Relaxed structures: K2BrI

Films of K2BrI with (110) faces were cut to different thicknesses. Each has the bulk's composition, and bare surfaces. The in-plane lattice was held at the bulk's, and all atoms relaxed.

The (110) surface of K2BrI (P4/mmm), 5.9 Å film, relaxed in PBE (GPAW):
8
Lattice="8.3719 0 0 0 5.9234 0 0 0 15.97" pbc="T T F"
I 0 0 6.321
Br 4.186 0 6.609
K 2.17 2.962 6.681
K 6.202 2.962 6.681
K 2.17 0 9.289
K 6.202 0 9.289
Br 4.186 2.962 9.361
I 0 2.962 9.649

The (110) surface of K2BrI (P4/mmm), 8.9 Å film, relaxed in PBE (GPAW):
12
Lattice="8.3719 0 0 0 5.9234 0 0 0 18.9399" pbc="T T F"
I 0 0 6.258
K 2.175 2.962 6.622
K 6.196 2.962 6.622
Br 4.186 0 6.693
K 2.208 0 9.47
K 6.164 0 9.47
I 0 2.962 9.47
Br 4.186 2.962 9.47
Br 4.186 0 12.247
K 2.175 2.962 12.318
K 6.196 2.962 12.318
I 0 0 12.682

The (110) surface of K2BrI (P4/mmm), 11.9 Å film, relaxed in PBE (GPAW):
16
Lattice="8.3719 0 0 0 5.9234 0 0 0 21.9099" pbc="T T F"
I 0 0 6.227
K 2.168 2.962 6.626
K 6.204 2.962 6.626
Br 4.186 0 6.705
K 2.207 0 9.438
K 6.165 0 9.438
I 0 2.962 9.448
Br 4.186 2.962 9.518
Br 4.186 0 12.392
I 0 0 12.462
K 2.207 2.962 12.472
K 6.165 2.962 12.472
Br 4.186 2.962 15.205
K 2.168 0 15.284
K 6.204 0 15.284
I 0 2.962 15.683

The (110) surface of K2BrI (P4/mmm), 14.8 Å film, relaxed in PBE (GPAW):
20
Lattice="8.3719 0 0 0 5.9234 0 0 0 24.8798" pbc="T T F"
I 0 0 6.202
K 2.165 2.962 6.616
K 6.207 2.962 6.616
Br 4.186 0 6.721
K 2.2 0 9.449
K 6.172 0 9.449
I 0 2.962 9.423
Br 4.186 2.962 9.541
I 0 0 12.44
Br 4.186 0 12.44
K 2.213 2.962 12.44
K 6.159 2.962 12.44
Br 4.186 2.962 15.339
K 2.2 0 15.431
K 6.172 0 15.431
I 0 2.962 15.457
Br 4.186 0 18.159
K 2.165 2.962 18.264
K 6.207 2.962 18.264
I 0 0 18.678
